Relaxed structures: TiO2

In TiO2, a fraction x of the Ti atoms was replaced by Sn. Every composition used one cell of 9 atoms with 3 of these sites, and the atoms and the lattice relaxed.

Ti2SnO6 (C222), relaxed in PBE (VASP):
{"group": "C222", "cell": {"a": 5.787, "b": 10.321, "c": 6.448}, "sites": [["O", "4h", 0, 0.2191, 0.5], ["O", "8l", 0.1956, 0.391, 0.1747], ["Sn", "2b", 0, 0.5, 0], ["Ti", "4k", 0.25, 0.25, 0.3355]]}

TiSn2O6 (C222), unstable to distortion according to a learned potential, relaxed in PBE (VASP):
{"group": "C222", "cell": {"a": 6.007, "b": 10.276, "c": 6.528}, "sites": [["O", "4g", 0, 0.1881, 0], ["O", "8l", 0.1736, 0.3982, 0.661], ["Sn", "4k", 0.25, 0.25, 0.8344], ["Ti", "2c", 0, 0.5, 0.5]]}
